Monoclinic Zr2Ti3Ni2 from first principles

The starting structure is a calculated one from the Alexandria database (agm003309305).

Method
The geometry is from r2SCAN (our DFT code, 500 eV cutoff) under symmetry constraints. Single-point runs followed with the hybrid HSE06 (our DFT code). Values from PBEsol (our DFT code) and the machine-learned potential PET-OMat-S follow a separate relaxation.

Computing times, on virtual CPUs of a shared AMD EPYC server
Method | k-points | One run
r2SCAN (our DFT code) | 10×10×6 | 1.9 min on 1 CPU
r2SCAN (VASP) | 10×10×6 | not given
PBEsol (our DFT code) | 10×10×6 | 70 s on 1 CPU
r2SCAN+rVV10 (our DFT code) | 10×10×6 | 74 s on 1 CPU
HSE06 (our DFT code) | 10×10×6 | 78 s on 8 CPUs
PET-OMat-S | n/a | under 1 s on 1 CPU
One run is the wall time to compute the 7-atom cell from scratch, at fixed geometry with those k-points, plus any analysis of its bands, orbitals and charges, which differs between methods.

The properties listed below are for a state with no moment on Ni. HSE06 tends to make a metal's bands too wide and its moments too large, so a GGA is often nearer to measurement. The density of states is a broadened average over interpolated bands, and can be 20% or more from the value at the Fermi level itself.

Structure
The crystal is monoclinic (C2/m). Its primitive cell in extended XYZ format, in Å:
7
Lattice="5.1304 -1.9855 0.0099 5.1304 1.9855 0.0099 -3.251 0 5.834" pbc="T T T"
Ti 0 0 0
Ti -0.173 0 2.694
Ti 7.182 0 3.16
Ni 1.136 0 4.634
Ni 5.874 0 1.219
Zr 3.018 0 1.216
Zr 3.992 0 4.637

Properties
Property | r2SCAN | HSE06 | PBEsol | PET-OMat-S
Formation energy (eV/atom) | −0.225 | n/a | −0.230 | −0.218
Volume per atom (Å³) | 17.00 | n/a | 16.54 | 17.16
Bulk modulus (GPa) | n/a | n/a | 133 | 115
Density of states at E_F (states/eV per atom) | 0.97 | 0.60 | 1.21 | n/a
Shear modulus (GPa) | n/a | n/a | 35 | 24
Debye temperature from elasticity (K) | n/a | n/a | 310 | 258
Highest phonon at Γ (cm⁻¹) | n/a | n/a | 292 | 275

It has no band gap in r2SCAN, and the states at the Fermi level are mainly Ti d and Zr d. It has none in HSE06 either. The force field EAM has no result, as it relaxes the parent to another structure.

Stability
At 0 K, PBEsol finds no imaginary vibration at the zone centre.